MnVAsSb (P3m1)

The starting structure is that of CrAs (P6_3/mmc), with Cr replaced by equal parts of V and Mn and half of the As replaced by Sb in one ordered arrangement.

Structure relaxed by PBEsol in the program GPAW. Also run on that structure: r2SCAN (VASP). Relaxed separately: the machine-learned potential PET-OMat-S.

Computing times, on virtual CPUs of a shared server
Method | k-points | One run
PBEsol (GPAW) | 12×12×7 | 2.2 min on 4 CPUs
r2SCAN (VASP) | 12×12×7 | not given
PET-OMat-S | n/a | under 1 s on 1 CPU
One run is the wall time to compute the 4-atom cell from scratch, at fixed geometry with those k-points, plus any analysis of its bands, orbitals and charges, which differs between methods.

A machine-learned potential finds that this structure, once disturbed, distorts and gains at least 48 meV per atom. The density of states is a broadened average over interpolated bands, and can be 20% or more from the value at the Fermi level itself. The formation energy's elemental references include antiferromagnetic fcc Mn. The Fermi velocity is from interpolated bands, which at times puts it 10 to 20% too low. Bulk MnVAsSb was computed with parallel spins. At its relaxed geometry under PBEsol, the lower of two antiparallel starts ends about 30 meV per magnetic atom higher, and no other order was tried.

The crystal is trigonal (P3m1). Its primitive cell in extended XYZ format, in Å:
4
Lattice="3.6393 0 0 -1.8196 3.1517 0 0 0 5.9377" pbc="T T T"
V 0 0 0.142
Mn 0 0 2.828
As 0 2.101 1.54
Sb 1.82 1.051 4.396

Property | Method and value
Formation energy (eV/atom) | PBEsol gives −0.145, PET-OMat-S gives −0.134
Spin moment per atom (μB) | PBEsol gives 0.88, r2SCAN gives 1.12
Volume per atom (Å³) | PBEsol gives 17.03, PET-OMat-S gives 18.10
Bulk modulus (GPa) | PET-OMat-S gives 67
Density of states at E_F (states/eV per atom) | PBEsol gives 0.76, r2SCAN gives 0.56
Mean Fermi velocity (10⁵ m/s) | PBEsol gives 2.1, r2SCAN gives 3.2

It has no band gap in PBEsol, and the states at the Fermi level are mainly V d and Mn d.

At 0 K, PET-OMat-S finds it unstable, with imaginary vibration in a supercell of 32 atoms (down to 83i cm⁻¹).